Relaxed structures: Sn5SiGe6

Shear strain was applied to Sn5SiGe6 between [1-100] and [11-20]. The strain is the decrease of the right angle between them, in hundredths of a radian. Indices refer to the conventional cell of the ordered crystal (P31m). On the hexagonal axes of the simpler crystal in which Sn and Si aren't told apart, [11-20] is of the type <10-10> and [1-100] is of the type <11-20>. Only the atoms relaxed in the strained cells.

Sn5SiGe6 (P31m), relaxed in r2SCAN+SOC (our DFT code):
{"group": "P31m", "cell": {"a": 7.35, "c": 7.001}, "sites": [["Ge", "1a", 0, 0, 0.9703], ["Ge", "2b", "1/3", "2/3", 0.0047], ["Ge", "3c", 0, 0.6902, 0.5057], ["Si", "1a", 0, 0, 0.6236], ["Sn", "2b", "1/3", "2/3", 0.6261], ["Sn", "3c", 0, 0.6745, 0.1258]]}

Sn5SiGe6 (P31m), +1.5% shear strain between [1-100] and [11-20], relaxed in r2SCAN (our DFT code):
12
Lattice="6.3946 3.7237 0 -6.3394 3.6282 0 0 0 7.0048" pbc="T T T"
Ge 0.008 2.45 0.033
Ge 2.158 6.144 0.033
Sn -4.153 4.899 0.881
Sn -0.009 4.93 0.882
Sn 4.286 4.875 0.881
Ge 4.288 4.76 3.542
Ge -4.048 4.958 3.542
Ge -0.104 4.986 3.543
Sn -4.23 2.421 4.386
Sn 0.015 2.448 4.386
Si 4.26 2.482 4.368
Ge 4.254 2.483 6.796

Sn5SiGe6 (P31m), +1.5% shear strain between [1-100] and [11-20], relaxed in PBEsol (our DFT code):
12
Lattice="6.3854 3.7184 0 -6.3304 3.623 0 0 0 6.9774" pbc="T T T"
Ge 0.008 2.446 0.034
Ge 2.155 6.135 0.034
Sn -4.148 4.892 0.878
Sn -0.011 4.923 0.878
Sn 4.278 4.867 0.878
Ge 4.283 4.753 3.531
Ge -4.042 4.95 3.531
Ge -0.103 4.979 3.531
Si 4.256 2.479 4.349
Sn -4.222 2.418 4.365
Sn 0.016 2.445 4.365
Ge 4.247 2.479 6.768

Sn5SiGe6 (P31m), +1.5% shear strain between [1-100] and [11-20], relaxed in PBE (CP2K):
12
Lattice="6.5033 3.7871 0 -6.4472 3.6899 0 0 0 7.1089" pbc="T T T"
Ge 0.01 2.491 0.038
Ge 2.196 6.248 0.038
Sn -4.222 4.983 0.892
Sn -0.012 5.015 0.892
Sn 4.357 4.955 0.891
Ge 4.36 4.833 3.597
Ge -4.111 5.046 3.597
Ge -0.113 5.075 3.598
Si 4.333 2.525 4.431
Sn -4.301 2.462 4.451
Sn 0.016 2.49 4.451
Ge 4.327 2.525 6.89

Sn5SiGe6 (P31m), +3% shear strain between [1-100] and [11-20], relaxed in r2SCAN (our DFT code):
12
Lattice="6.4221 3.7715 0 -6.3119 3.5805 0 0 0 7.0048" pbc="T T T"
Ge 0.017 2.449 0.033
Ge 2.194 6.161 0.033
Sn -4.113 4.868 0.881
Sn 0.031 4.93 0.881
Sn 4.325 4.907 0.881
Ge 4.332 4.791 3.542
Ge -4.002 4.927 3.542
Ge -0.058 4.984 3.543
Sn -4.214 2.392 4.386
Sn 0.031 2.446 4.386
Si 4.277 2.514 4.368
Ge 4.263 2.515 6.796

Sn5SiGe6 (P31m), +3% shear strain between [1-100] and [11-20], relaxed in PBEsol (our DFT code):
12
Lattice="6.413 3.7661 0 -6.3028 3.5754 0 0 0 6.9774" pbc="T T T"
Ge 0.016 2.445 0.034
Ge 2.19 6.152 0.034
Sn -4.106 4.861 0.879
Sn 0.029 4.923 0.879
Sn 4.318 4.899 0.878
Ge 4.328 4.785 3.532
Ge -3.995 4.92 3.531
Ge -0.056 4.978 3.533
Si 4.271 2.511 4.348
Sn -4.207 2.388 4.364
Sn 0.032 2.442 4.364
Ge 4.255 2.511 6.768

Sn5SiGe6 (P31m), +3% shear strain between [1-100] and [11-20], relaxed in PBE (CP2K):
12
Lattice="6.5313 3.8356 0 -6.4192 3.6414 0 0 0 7.1089" pbc="T T T"
Ge 0.019 2.49 0.037
Ge 2.233 6.265 0.037
Sn -4.179 4.951 0.893
Sn 0.03 5.015 0.893
Sn 4.4 4.987 0.893
Ge 4.404 4.866 3.599
Ge -4.064 5.015 3.599
Ge -0.067 5.073 3.6
Sn -4.286 2.433 4.449
Sn 0.031 2.488 4.449
Si 4.348 2.558 4.43
Ge 4.336 2.557 6.889

Sn5SiGe6 (P31m), +4.5% shear strain between [1-100] and [11-20], relaxed in r2SCAN (our DFT code):
12
Lattice="6.4497 3.8192 0 -6.2843 3.5327 0 0 0 7.0048" pbc="T T T"
Ge 0.026 2.448 0.033
Ge 2.23 6.179 0.033
Sn -4.073 4.836 0.882
Sn 0.071 4.929 0.881
Sn 4.364 4.939 0.881
Ge 4.375 4.822 3.542
Ge -3.955 4.896 3.542
Ge -0.012 4.982 3.544
Sn -4.198 2.362 4.386
Sn 0.047 2.444 4.386
Si 4.294 2.546 4.368
Ge 4.272 2.547 6.795

Sn5SiGe6 (P31m), +4.5% shear strain between [1-100] and [11-20], relaxed in PBEsol (our DFT code):
12
Lattice="6.4405 3.8138 0 -6.2753 3.5277 0 0 0 6.9774" pbc="T T T"
Ge 0.023 2.445 0.033
Ge 2.224 6.17 0.033
Sn -4.066 4.83 0.88
Sn 0.07 4.924 0.879
Sn 4.359 4.931 0.879
Ge 4.372 4.815 3.532
Ge -3.947 4.888 3.532
Ge -0.009 4.975 3.534
Si 4.288 2.542 4.347
Sn -4.191 2.359 4.363
Sn 0.048 2.439 4.363
Ge 4.262 2.544 6.767

Sn5SiGe6 (P31m), +4.5% shear strain between [1-100] and [11-20], relaxed in r2SCAN+SOC (our DFT code):
12
Lattice="6.4472 3.8178 0 -6.2819 3.5314 0 0 0 7.0012" pbc="T T T"
Ge 0.026 2.448 0.033
Ge 2.23 6.176 0.033
Sn -4.071 4.834 0.881
Sn 0.071 4.927 0.881
Sn 4.362 4.937 0.881
Ge 4.374 4.821 3.541
Ge -3.954 4.894 3.54
Ge -0.012 4.98 3.542
Sn -4.196 2.361 4.383
Sn 0.047 2.443 4.383
Si 4.293 2.545 4.366
Ge 4.271 2.546 6.793

Sn5SiGe6 (P31m), +4.5% shear strain between [1-100] and [11-20], relaxed in PBE (CP2K):
12
Lattice="6.5594 3.8842 0 -6.3911 3.5928 0 0 0 7.1089" pbc="T T T"
Ge 0.028 2.49 0.036
Ge 2.27 6.284 0.036
Sn -4.138 4.92 0.894
Sn 0.071 5.015 0.893
Sn 4.44 5.02 0.893
Ge 4.447 4.897 3.6
Ge -4.017 4.984 3.599
Ge -0.02 5.07 3.601
Sn -4.27 2.402 4.449
Sn 0.047 2.485 4.449
Si 4.365 2.59 4.429
Ge 4.345 2.59 6.888
